Computed properties of Pb2TaSnO6 (Fm-3m)

This crystal was derived from BaTiO3 (Pm-3m) by replacing Ba by Sr, then replacing 50% of the Ti by Ta in an ordered pattern, then replacing Sr by Pb, then replacing Ti by Sn.

Structure relaxed by PBEsol in the program VASP. Relaxed separately: the machine-learned potential MACE-MPA-0.

Computing times, on virtual CPUs of a shared server
Method | k-points | One run
PBEsol (VASP) | 8×8×8 | 2.2 min on 1 CPU
MACE-MPA-0 | n/a | under 1 s on 1 CPU
One run is the wall time to compute the 10-atom cell from scratch, at fixed geometry with those k-points, plus any analysis of its bands, orbitals and charges, which differs between methods.

A machine-learned potential finds that this structure, once disturbed, distorts and gains at least 94 meV per atom. The density of states is a broadened average over interpolated bands, and can be 20% or more from the value at the Fermi level itself.

The crystal is cubic, Fm-3m (No. 225), with a = 8.157 Å. Its sites are O 24e (0, 0, 0.245); Ta 4a (0, 0, 0); Sn 4b (0, 0, 1/2); Pb 8c (1/4, 1/4, 1/4).

At 0 K, MACE-MPA-0 finds it unstable, with imaginary vibration at the zone centre (down to 152i cm⁻¹).

Formation energy (eV/atom): PBEsol gives −1.786, MACE-MPA-0 gives −1.854
Volume per atom (Å³): PBEsol gives 13.57, MACE-MPA-0 gives 14.19
Density of states at E_F (states/eV per atom): PBEsol gives 0.32

It has no band gap in PBEsol, and the states at the Fermi level are mainly Pb p and Ta d.